Crystal record: ZnGa2GeO6 (P-6m2)

ZnGa2GeO6 was derived from ZnIn2SnO6 (P-6m2; itself made from InGaO3 by substitution) by replacing Sn by Ge, then replacing In by Ga.

r2SCAN: meta-GGA DFT (VASP), gave the structure
MACE-MPA-0: machine-learned potential, relaxed for itself

Computing times, on virtual CPUs of a shared Intel Xeon server
Method | k-points | One run
r2SCAN (VASP) | 11×11×3 | 4.1 min on 2 CPUs
LAK (VASP) | 11×11×3 | 7.3 min on 2 CPUs
MACE-MPA-0 | n/a | under 1 s on 1 CPU
One run is the wall time to compute the 10-atom cell from scratch, at fixed geometry with those k-points, plus any analysis of its bands, orbitals and charges, which differs between methods.

A machine-learned potential finds that this structure, once disturbed, distorts and gains at least 68 meV per atom. The density of states is a broadened average over interpolated bands, and can be 20% or more from the value at the Fermi level itself.

The crystal is hexagonal (P-6m2). Its primitive cell in JSON:
{"lattice_angstrom": [[3.1867, 0.0, 0.0], [-1.5934, 2.7598, 0.0], [0.0, 0.0, 12.3101]], "species": ["O", "O", "O", "O", "O", "O", "Zn", "Ga", "Ga", "Ge"], "fractional": [[0.3333, 0.6667, 0.1471], [0.6667, 0.3333, 0.6981], [0.6667, 0.3333, 0.3019], [0.3333, 0.6667, 0.8529], [0.0, 0.0, 0.0], [0.0, 0.0, 0.5], [0.6667, 0.3333, 0.5], [0.0, 0.0, 0.2483], [0.0, 0.0, 0.7517], [0.3333, 0.6667, 0.0]]}

Property | Method and value
Formation energy (eV/atom) | r2SCAN gives −1.686, MACE-MPA-0 gives −1.633
Volume per atom (Å³) | r2SCAN gives 10.83, MACE-MPA-0 gives 11.36
Density of states at E_F (states/eV per atom) | r2SCAN gives 0.06

It has no band gap in r2SCAN, and the states at the Fermi level are mainly O p and Zn d.

At 0 K, MACE-MPA-0 finds almost no stiffness against one strain.